Relaxed structures: LaCrSb3

The amount of V in LaCrSb3 was varied, by putting it in place of one Cr atom in cells of 40 and 20 atoms. In each cell the atoms and the lattice relaxed.

LaCrSb3 (Pbcm), spin-polarized, relaxed in PBE:
{"group": "Pbcm", "cell": {"a": 13.334, "b": 6.295, "c": 6.181}, "sites": [["Cr", "4c", 0.0909, 0.75, 0], ["La", "4d", 0.3087, 0.0042, 0.25], ["Sb", "4c", 0.4984, 0.75, 0], ["Sb", "4d", 0.0619, 0.0997, 0.25], ["Sb", "4d", 0.215, 0.5032, 0.25]]}

V substituting for Cr in LaCrSb3 (Pbcm), 12.5% V, spin-polarized, relaxed in PBE:
40
Lattice="0 6.2888 6.1724 0 -6.2886 6.1721 13.3841 0 0" pbc="T T T"
La 4.115 0.019 1.539
Sb 0.827 0.621 1.528
Sb 10.507 0.023 1.552
Cr 1.212 -1.572 3.086
Sb 6.674 -1.572 3.086
Sb 6.71 1.571 3.085
Cr 12.189 1.601 3.064
Sb 0.827 -3.765 4.644
La 4.115 -3.163 4.633
Sb 10.507 -3.167 4.621
Sb 12.56 -0.62 4.612
Sb 2.88 -0.009 4.623
La 9.272 -0.024 4.628
Sb 0.831 2.514 4.637
La 4.117 3.118 4.63
Sb 10.501 3.128 4.63
Sb 6.709 -4.716 6.172
Cr 12.161 -4.716 6.172
Cr 1.211 -1.559 6.168
Sb 6.676 -1.571 6.172
Sb 6.713 1.572 6.172
Cr 12.176 1.572 6.172
Cr 1.211 4.703 6.177
Sb 6.676 4.715 6.172
Sb 2.865 -3.12 7.722
La 9.264 -3.119 7.713
Sb 12.545 -2.491 7.691
La 4.117 0.027 7.715
Sb 10.501 0.017 7.714
Sb 0.831 0.631 7.708
Sb 2.88 3.153 7.721
La 9.272 3.168 7.716
Sb 12.56 3.765 7.732
V 1.222 -1.572 9.258
Sb 6.672 -1.572 9.258
Cr 12.189 1.544 9.281
Sb 6.71 1.574 9.259
Sb 12.545 -0.653 10.826
Sb 2.865 -0.024 10.795
La 9.264 -0.025 10.804

V substituting for Cr in LaCrSb3 (Pbcm), 25% V, spin-polarized, relaxed in PBE:
20
Lattice="0 -0.0014 -6.2009 0 -6.2904 -0.0014 -13.3303 0 0" pbc="T T T"
La -9.212 -6.271 -4.658
Sb -12.498 -5.668 -4.678
La -4.119 -3.123 -4.652
Sb -0.835 -2.505 -4.663
Sb -2.866 -6.264 -4.642
Sb -10.478 -3.13 -4.638
Sb -6.644 -4.718 -3.102
Cr -1.174 -4.718 -3.102
V -12.116 -1.573 -3.101
Sb -6.688 -1.573 -3.101
Sb -2.866 -3.173 -1.561
Sb -10.478 -0.016 -1.564
Sb -12.498 -3.769 -1.525
La -9.212 -3.166 -1.545
Sb -0.835 -0.642 -1.539
La -4.119 -0.024 -1.55
Sb -6.643 -4.718 -0.001
Cr -1.225 -4.718 -0.001
Cr -12.115 -1.573 0
Sb -6.682 -1.573 0
